HgMg2SeTe2 (P3m1)

HgMg2SeTe2 was derived from HgZn2SeTe2 (P3m1; itself made from ZnTe by substitution) by replacing Zn by Mg.

VASP relaxed the cell in PBEsol, with PBE PAW potentials (Mg, Se, Te, Hg), a 500 eV cutoff, Gaussian smearing of 0.02 eV. A copy was also relaxed with the machine-learned potential SevenNet-l3i5.

Computing times, on virtual CPUs of a shared server
Method | k-points | One run
PBEsol (VASP) | 7×7×2 | 45 s on 1 CPU
SevenNet-l3i5 | n/a | under 1 s on 1 CPU
One run is the wall time to compute the 6-atom cell from scratch, at fixed geometry with those k-points, plus any analysis of its bands, orbitals and charges, which differs between methods.

Spin-orbit coupling is left out of the properties listed below, though the crystal holds Hg and Te.

The crystal is trigonal, P3m1 (No. 156), with a = 4.473 Å, c = 10.836 Å. Its sites are Mg 1b (1/3, 2/3, 0.8139), 1a (0, 0, 0.5160); Se 1a (0, 0, 0.7540); Te 1c (2/3, 1/3, 0.4267), 1b (1/3, 2/3, 0.0717); Hg 1c (2/3, 1/3, 0.1677). Hg has 4 Te at 2.78 to 2.81 Å.

Property | PBEsol | SevenNet-l3i5
Band gap (eV) | 0.38 | n/a
Formation energy (eV/atom) | −0.694 | −0.728
Volume per atom (Å³) | 31.29 | 32.81
Bulk modulus (GPa) | n/a | 35
Harmonic-mean electron mass (m_e) | 0.059 | n/a
Harmonic-mean hole mass (m_e) | 0.13 | n/a

In PBEsol the gap is direct; the valence edge is mainly Te p; the conduction edge is mainly Hg s and Te s.

At 0 K, SevenNet-l3i5 finds no imaginary vibration in a supercell of 24 atoms.